Computed properties of Pd3FePt4 (P4/mmm)

Pd3FePt4 was derived from Mn3FeCo4 (P4/mmm) by replacing Co by Pt, then replacing Mn by Pd.

How was it computed?
The geometry is from r2SCAN (our DFT code, 500 eV cutoff) under symmetry constraints. Values from the hybrid HSE06 (our DFT code) and PBEsol (our DFT code) follow a separate relaxation.

Computing times, on virtual CPUs of a shared AMD EPYC server
Method | k-points | One run
r2SCAN (our DFT code) | 12×12×3 | 2.7 min on 1 CPU
r2SCAN (VASP) | 12×12×3 | not given
PBEsol (our DFT code) | 12×12×3 | 83 s on 1 CPU
OFR2 (VASP) | 12×12×3 | not given
LAK (VASP) | 12×12×3 | not given
HSE06 (our DFT code) | 10×10×3 | 62 s on 12 CPUs
HISS (our DFT code) | 10×10×3 | 85 s on 12 CPUs
PBEsol+DMFT (w2dynamics) | 12×12×2 | not given
One run is the wall time to compute the 8-atom cell from scratch, at fixed geometry with those k-points, plus any analysis of its bands, orbitals and charges, which differs between methods. DMFT's k-points and times are for primitive cells, which can have fewer atoms, and one run covers its bands and all the iterations of its loop.

r2SCAN tends to overstate a metal's moments. HSE06 tends to make a metal's bands too wide and its moments too large, so a GGA is often nearer to measurement. Bulk Pd3FePt4 was computed with parallel spins. At its relaxed geometry under PBEsol, the lower of two antiparallel starts ends within 15 meV per magnetic atom, so the true order is left open. That test may not hold for r2SCAN, which finds much larger moments.

Where are the atoms?
data_Pd3FePt4
_symmetry_space_group_name_H-M 'P4/mmm'
_symmetry_Int_Tables_number 123
_cell_length_a 2.745
_cell_length_b 2.745
_cell_length_c 15.722
_cell_angle_alpha 90
_cell_angle_beta 90
_cell_angle_gamma 90
loop_
_atom_site_label
_atom_site_fract_x
_atom_site_fract_y
_atom_site_fract_z
Pd1 0 0 0
Pd2 0 0 0.2546
Fe1 0 0 0.5
Pt1 0.5 0.5 0.1263
Pt2 0.5 0.5 0.3853

What does the calculation predict?
Property | Method and value
Formation energy (eV/atom) | r2SCAN gives −0.150, HSE06 gives −0.212, PBEsol gives −0.101
Spin moment per atom (μB) | r2SCAN gives 0.69, HSE06 gives 0.38, PBEsol gives 0.46
Volume per atom (Å³) | r2SCAN gives 14.81, HSE06 gives 14.84, PBEsol gives 14.42
Bulk modulus (GPa) | r2SCAN gives 221, PBEsol gives 241

It has no band gap in r2SCAN, and the states at the Fermi level are mainly Pt d and Pd d. It has none in HSE06 or HISS either. Dynamical mean-field theory (PBEsol+DMFT in w2dynamics; U = 6.6 eV and J = 0.82 eV on Fe d; U = 5.1 eV and J = 0.7 eV on Pd d) describes the paramagnet at 600 K. Such results depend on U and J. The paramagnet is a bad metal, in which d electrons of Fe scatter too strongly to form quasiparticles, so it has no mass enhancement. It has unscreened d moments of up to 2.8 μB.

What is known of its stability?
At 0 K, PBEsol finds no imaginary vibration at the zone centre.